Relaxed structures: ZnSnSi2O7

In ZnSnSi2O7, one Si atom in 6 was replaced by B, Ge or Sb. All runs used one cell of 33 atoms, in which the atoms and the lattice relaxed.

ZnSnSi2O7 (C2), relaxed in PBEsol:
{"group": "C2", "cell": {"a": 6.527, "b": 8.35, "c": 4.715, "beta": 104.2}, "sites": [["O", "2b", 0, 0.0417, 0.5], ["O", "4c", 0.1037, 0.4909, 0.2785], ["O", "4c", 0.2106, 0.8367, 0.2306], ["O", "4c", 0.2455, 0.1583, 0.2016], ["Si", "4c", 0.2179, 0.0039, 0.4086], ["Sn", "2a", 0, 0.6801, 0], ["Zn", "2a", 0, 0.2986, 0]]}

B substituting for Si in ZnSnSi2O7 (C2), 1 in 6, spin-polarized, relaxed in PBEsol:
33
Lattice="-5.4544 0.0742 -4.4554 -4.3136 -4.0853 4.5948 -4.411 4.1639 4.5741" pbc="T T T"
B -4.614 0.083 -2.456
O -5.927 0.362 -1.963
Si -7.496 0.094 -1.726
O -3.664 -0.015 -1.344
O -7.781 -1.289 -0.867
O -7.917 1.42 -0.783
Zn -6.353 2.496 -0.102
Sn -6.596 -2.606 0.123
Zn -9.762 -1.576 0.111
Sn -9.801 1.643 0.131
O -5.11 1.343 0.973
O -8.548 -2.951 1.093
O -5.651 -1.286 1.232
O -2.81 -0.091 1.274
O -8.864 3.07 1.256
O -9.372 0.052 1.373
Si -5.621 0.136 1.967
O -7.088 0.626 2.471
Si -8.612 0.199 2.818
O -4.732 -0.005 3.333
O -11.275 0.037 3.369
O -5.53 2.817 3.514
O -8.718 -1.232 3.584
O -5.698 -2.776 3.658
O -9.083 1.469 3.759
Zn -7.492 2.544 4.405
Sn -7.584 -2.621 4.58
O -6.221 1.378 5.505
O -6.481 -1.305 5.618
O -10.48 -0.033 5.843
Si -6.657 0.087 6.421
O -8.165 0.408 6.877
Si -9.703 0.119 7.267

Ge substituting for Si in ZnSnSi2O7 (C2), 1 in 6, relaxed in PBEsol:
33
Lattice="-5.4568 -0.0603 -4.5206 -4.411 -4.2037 4.6523 -4.3448 4.1693 4.684" pbc="T T T"
Ge -4.387 0.049 -2.718
O -6.029 0.623 -2.459
Si -7.419 0.04 -1.832
O -7.27 -1.393 -1.155
O -3.721 -0.153 -1.106
O -7.934 1.214 -0.8
Sn -6.497 -2.731 0.05
Zn -6.652 2.425 0.189
O -8.401 -2.769 0.887
O -5.335 -1.45 1.148
O -5.205 1.274 1.052
O -8.617 2.669 1.158
O -2.934 -0.071 1.374
O -9.499 -0.147 1.462
Si -5.546 -0.059 1.985
O -7.103 0.161 2.354
Si -8.615 -0.084 2.847
O -4.773 -0.16 3.436
O -11.349 -0.166 3.507
O -8.815 -1.483 3.642
O -5.408 2.8 3.628
O -5.861 -2.903 3.771
O -8.98 1.182 3.837
Sn -7.735 -2.734 4.748
Sn -4.372 1.444 4.656
Zn -4.646 -1.728 4.874
Zn -7.739 2.436 4.87
O -6.278 1.283 5.606
O -6.602 -1.369 5.76
O -10.642 -0.111 6.11
Si -6.705 0.032 6.604
O -8.243 0.37 6.994
Si -9.74 0.005 7.497

Sb substituting for Si in ZnSnSi2O7 (C2), 1 in 6, spin-polarized, relaxed in PBEsol:
33
Lattice="-5.5338 -0.0756 -4.5966 -4.4766 -4.1737 4.7191 -4.3941 4.1374 4.7634" pbc="T T T"
Sb -4.322 0.24 -2.717
O -6.185 0.9 -2.665
Si -7.411 0.098 -1.888
O -6.756 -1.276 -1.403
O -3.837 -0.318 -0.861
O -8.022 1.075 -0.724
Sn -6.543 -2.695 -0.061
Sn -3.385 1.38 0.187
Zn -6.867 2.346 0.303
O -8.506 -2.556 0.524
O -5.3 1.271 1.073
O -5.447 -1.477 1.221
O -8.772 2.628 1.151
O -9.695 -0.177 1.526
O -2.995 -0.092 1.548
Si -5.672 -0.057 2.021
O -7.248 0.203 2.287
Si -8.715 -0.18 2.853
O -8.758 -1.688 3.48
O -4.955 -0.146 3.508
O -11.539 -0.225 3.564
O -5.396 2.75 3.619
O -6.006 -2.93 3.853
O -9.059 0.946 4.008
Sn -4.459 1.411 4.754
Zn -4.833 -1.69 4.917
Zn -7.918 2.313 5.132
O -6.37 1.271 5.742
O -6.819 -1.332 5.838
O -10.813 -0.074 6.231
Si -6.832 0.027 6.742
O -8.369 0.444 7.114
Si -9.857 0.015 7.619
